Relaxed structures: SnSSe

In a sheet of SnSSe, every Sn atom was replaced by Ti or Zr. Each began in the structure of SnSSe, and the atoms and the in-plane lattice relaxed within its symmetry.

A sheet of SnSSe, relaxed in PBEsol (VASP):
6
Lattice="6.4424 0 0 0 3.7271 0 0 0 16.246" pbc="T T F"
Se 2.134 0 6.512
S 5.352 1.864 6.671
Sn 6.408 0 8.12
Sn 3.23 1.864 8.126
S 4.286 0 9.575
Se 1.061 1.864 9.734

A sheet of TiSSe, relaxed in PBEsol (VASP):
6
Lattice="5.9133 0 0 0 3.4043 0 0 0 16.14" pbc="T T F"
Se 1.947 0 6.493
S 4.928 1.702 6.672
Ti 5.862 0 8.054
Ti 2.985 1.702 8.086
S 3.919 0 9.468
Se 0.986 1.702 9.647

A sheet of ZrSSe, relaxed in PBEsol (VASP):
6
Lattice="6.3787 0 0 0 3.6863 0 0 0 16.2807" pbc="T T F"
Se 2.104 0 6.531
S 5.315 1.843 6.719
Zr 6.338 0 8.126
Zr 3.205 1.843 8.155
S 4.227 0 9.561
Se 1.06 1.843 9.75

A sheet of ZrSSe, held on the lattice of SnSSe, relaxed in PBEsol (VASP):
6
Lattice="6.4417 0 0 0 3.7283 0 0 0 16.246" pbc="T T F"
Se 2.124 0 6.532
S 5.37 1.864 6.721
Zr 6.399 0 8.109
Zr 3.238 1.864 8.137
S 4.267 0 9.525
Se 1.071 1.864 9.714
